Relaxed structures: Sn3S4Se2

Biaxial strain was applied to a sheet of Sn3S4Se2 in its plane. Positive strain is tensile. Only the atoms relaxed in the strained cells.

A sheet of Sn3S4Se2, +0.75% biaxial strain in its plane, relaxed in r2SCAN (VASP):
9
Lattice="9.9167 -0.0008 0 -0.7115 3.6893 0 0 0 16.2805" pbc="T T F"
Se 1.054 0.203 6.53
S 7.414 1.43 6.732
S 3.929 2.671 6.69
Sn 3.21 0.619 8.121
Sn -0.356 1.845 8.14
Sn 5.996 3.07 8.16
S 1.791 2.259 9.549
S 5.276 1.018 9.591
Se 8.151 3.485 9.751

A sheet of Sn3S4Se2, +0.75% biaxial strain in its plane, relaxed in PBEsol (VASP):
9
Lattice="9.8422 -0.0013 0 -0.7064 3.6626 0 0 0 16.2805" pbc="T T F"
Se 1.045 0.201 6.516
S 7.36 1.419 6.72
S 3.899 2.651 6.678
Sn 3.184 0.614 8.119
Sn -0.353 1.831 8.14
Sn 5.952 3.047 8.162
S 5.237 1.01 9.603
S 1.776 2.242 9.561
Se 8.091 3.46 9.764

A sheet of Sn3S4Se2, +1.5% biaxial strain in its plane, relaxed in r2SCAN (VASP):
9
Lattice="9.9905 -0.0008 0 -0.7168 3.7167 0 0 0 16.2805" pbc="T T F"
Se 1.063 0.205 6.54
S 7.469 1.44 6.741
S 3.958 2.691 6.699
Sn 3.235 0.624 8.122
Sn -0.358 1.858 8.14
Sn 6.039 3.092 8.158
S 1.804 2.275 9.54
S 5.316 1.025 9.581
Se 8.211 3.511 9.741

A sheet of Sn3S4Se2, +1.5% biaxial strain in its plane, relaxed in PBEsol (VASP):
9
Lattice="9.9155 -0.0013 0 -0.7116 3.6899 0 0 0 16.2805" pbc="T T F"
Se 1.054 0.203 6.527
S 7.415 1.43 6.728
S 3.926 2.671 6.688
Sn 3.209 0.619 8.122
Sn -0.356 1.845 8.14
Sn 5.995 3.07 8.158
S 5.278 1.018 9.592
S 1.789 2.259 9.553
Se 8.15 3.485 9.753

A sheet of Sn3S4Se2, +3% biaxial strain in its plane, relaxed in r2SCAN (VASP):
9
Lattice="10.1381 -0.0008 0 -0.7274 3.7717 0 0 0 16.2805" pbc="T T F"
Se 1.081 0.208 6.561
S 4.014 2.73 6.719
S 7.58 1.462 6.757
Sn 3.285 0.633 8.129
Sn -0.364 1.886 8.14
Sn 6.126 3.137 8.151
S 1.831 2.309 9.523
S 5.397 1.041 9.561
Se 8.33 3.562 9.72

A sheet of Sn3S4Se2, +3% biaxial strain in its plane, relaxed in PBEsol (VASP):
9
Lattice="10.062 -0.0013 0 -0.7221 3.7444 0 0 0 16.2805" pbc="T T F"
Se 1.072 0.207 6.549
S 7.525 1.451 6.746
S 3.982 2.71 6.709
Sn 3.258 0.628 8.128
Sn -0.361 1.872 8.14
Sn 6.081 3.115 8.153
S 1.815 2.292 9.535
S 5.358 1.033 9.571
Se 8.268 3.536 9.732
